Crystal record: Au2SiTe3 (Cmc21)

Au2SiTe3 was built from Au2SiS3 (Cmc21) by replacing S by Te.

How was it computed?
VASP relaxed the cell in HSE06+D3, with PBE PAW potentials (Si, Te_GW, Au), a 450 eV cutoff, Gaussian smearing of 0.02 eV, 25% exact exchange screened at 0.2 1/Å, and energies, forces and stresses corrected to twice the k-points along each axis by r2SCAN's change. That geometry also served for LDA+SOC (GPAW). A copy was also relaxed with r2SCAN+D3(BJ) (our DFT code).

Computing times, on virtual CPUs of a shared AMD EPYC server
Method | k-points | One run
HSE06+D3 (VASP) | 2×2×2 | not given
r2SCAN+D3(BJ) (our DFT code) | 4×4×4 | 2.3 min on 1 CPU
LDA+SOC (GPAW) | 4×4×4 | not given
LAK (VASP) | 4×4×4 | not given
SCAN+rVV10 (VASP) | 4×4×4 | not given
DD-RSH-CAM (VASP) | 2×2×2 | not given
One run is the wall time to compute the 12-atom cell from scratch, at fixed geometry with those k-points, plus any analysis of its bands, orbitals and charges, which differs between methods. One run of DD-RSH-CAM (VASP) leaves out the run for its permittivity. Semilocal runs correct the energies, forces and stresses of HSE06+D3 (VASP) for a coarse k-mesh, and a single run's time leaves them out.

HSE06+D3 (VASP): In tests on layered crystals, this functional mostly had a layer's own lattice within 1%, but put the layers 2 to 3% too far apart. The HSE06+D3 k-mesh is coarse, which can put its gap about 0.1 eV off.

Where are the atoms?
Orthorhombic, Cmc21 (No. 36), with a = 12.691 Å, b = 8.605 Å, c = 6.906 Å
Si 4a (0, 0.362, 0.169)
Te 4a (0, 0.634, 0.298), 8b (0.1674, 0.218, 0.246)
Au 8b (0.1340, 0.010, 0.508)

What does the calculation predict?
Property | Method and value
Band gap (eV) | HSE06+D3 gives 1.66, r2SCAN+D3(BJ) gives 0.95, LDA+SOC gives 0.83
Formation energy (eV/atom) | r2SCAN+D3(BJ) gives 0.019
Volume per atom (Å³) | HSE06+D3 gives 31.42, r2SCAN+D3(BJ) gives 30.08
Harmonic-mean electron mass (m_e) | r2SCAN+D3(BJ) gives 0.312
Harmonic-mean hole mass (m_e) | r2SCAN+D3(BJ) gives 0.70

In HSE06+D3 the gap is indirect.

What is known of its stability?
At 0 K, HSE06+D3 finds no imaginary vibration at the zone centre, though the machine-learned potential MACE-MPA-0+D3(BJ) finds it unstable, with imaginary vibration at the zone centre (down to 28i cm⁻¹).